Crystal record: Os2BC3 (Fmm2)

Os2BC3 was derived from RuB2 (Pmmn) by replacing 75% of the B by C in an ordered pattern, then replacing Ru by Os.

Method
The geometry is from PBEsol (our DFT code, 420 eV cutoff) under symmetry constraints. Values from the hybrid HSE12s (our DFT code) and r2SCAN (our DFT code) follow a separate relaxation.

Computing times, on virtual CPUs of a shared AMD EPYC server
Method | k-points | One run
PBEsol (our DFT code) | 7×7×7 | 41 s on 1 CPU
SCAN+rVV10 (VASP) | 7×7×7 | not given
r2SCAN (our DFT code) | 7×7×7 | 50 s on 1 CPU
HSE12s (our DFT code) | 7×7×7 | 70 s on 6 CPUs
One run is the wall time to compute the 12-atom cell from scratch, at fixed geometry with those k-points, plus any analysis of its bands, orbitals and charges, which differs between methods.

The formation energy's elemental references include diamond-cubic C. HSE12s tends to make a metal's bands too wide and its moments too large, so a GGA is often nearer to measurement. HSE12s is a refit of the screened hybrid HSE06, with more exact exchange of half the range. The density of states is a broadened average over interpolated bands, and can be 20% or more from the value at the Fermi level itself.

Structure
The crystal is orthorhombic (Fmm2). Its primitive cell in extended XYZ format, in Å:
12
Lattice="-2.6168 0 -4.9162 2.6168 0 -4.9162 2.6168 -4.4803 0" pbc="T T T"
C 1.361 -2.968 -2.564
C 1.256 -2.968 -7.481
C 2.617 -3.702 -2.33
C 1.361 -1.513 -2.564
C 1.256 -1.513 -7.481
C 0 -0.779 -7.246
B 2.617 -3.716 -7.344
B 0 -0.764 -2.428
Os 1.327 -2.24 -4.578
Os 1.289 -2.24 -9.494
Os 0 -0.037 -5.199
Os 2.617 -4.443 -0.283

Stability
At 0 K, PBEsol finds no imaginary vibration at the zone centre. In PBEsol it is unstable against its elements.

Properties
Property | PBEsol | HSE12s | r2SCAN
Formation energy (eV/atom) | 0.552 | n/a | 0.508
Volume per atom (Å³) | 9.61 | 9.55 | 9.90
Bulk modulus (GPa) | 214 | n/a | 251
Density of states within 0.4 eV of E_F (states/eV per atom) | 0.38 | 0.30 | 0.35
Shear modulus (GPa) | 107 | n/a | 123

It has no band gap in PBEsol, and the states at the Fermi level are mainly Os d. It has none in HSE12s either. The machine-learned potential SevenNet-l3i5 has no result, as it relaxes the parent to another structure.